Crystal record: Na2LiPSe4 (I-4)

The starting structure is a calculated one from the Alexandria database (agm004762003).

Method
We optimised the atoms and lattice with plane-wave r2SCAN in our DFT code, keeping the symmetry. We then ran the hybrid HSE06 (VASP) on the result. For comparison we relaxed it with PBEsol (our DFT code).

Computing times, on virtual CPUs of a shared AMD EPYC server
Method | k-points | One run
r2SCAN (our DFT code) | 5×5×5 | 60 s on 1 CPU
PBEsol (our DFT code) | 5×5×5 | 26 s on 1 CPU
MS2 (GPAW) | 5×5×5 | not given
rMGGAC (VASP) | 5×5×5 | not given
CAM-B3LYP (VASP) | 3×3×3 | not given
HSE06 (VASP) | 3×3×3 | not given
One run is the wall time to compute the 8-atom cell from scratch, at fixed geometry with those k-points, plus any analysis of its bands, orbitals and charges, which differs between methods.

The formation energy's elemental references include orthorhombic P.

Structure
The crystal is tetragonal (I-4). Its primitive cell in POSCAR format:
Na2LiPSe4
1.0
-3.5684 3.5684 3.9005
3.5684 -3.5684 3.9005
3.5684 3.5684 -3.9005
Li Na P Se
1 2 1 4
Direct
0.5 0.5 0
0 0 0
0.25 0.75 0.5
0.75 0.25 0.5
0.7103 0.246 0.1381
0.4278 0.2897 0.5357
0.1079 0.5722 0.8619
0.754 0.8921 0.4643

Properties
Property | Method and value
Band gap (eV) | r2SCAN gives 1.79, HSE06 gives 2.40, PBEsol gives 1.32
Formation energy (eV/atom) | r2SCAN gives −0.898, PBEsol gives −0.740
Volume per atom (Å³) | r2SCAN gives 24.83, PBEsol gives 24.14
Mean static permittivity | r2SCAN gives 14.0
Harmonic-mean electron mass (m_e) | r2SCAN gives 0.735, PBEsol gives 0.856
Harmonic-mean hole mass (m_e) | r2SCAN gives 0.95, PBEsol gives 0.87

In r2SCAN the gap is direct; the valence edge is mainly Se p; the conduction edge is mainly Se p and P s. CAM-B3LYP typically makes a semiconductor's gap 2.5 eV too wide. The hybrid CAM-B3LYP in the program VASP disagrees on the band gap, giving 5.32 eV.

Stability
At 0 K, r2SCAN finds no imaginary vibration at the zone centre, though PBEsol finds it unstable against strain.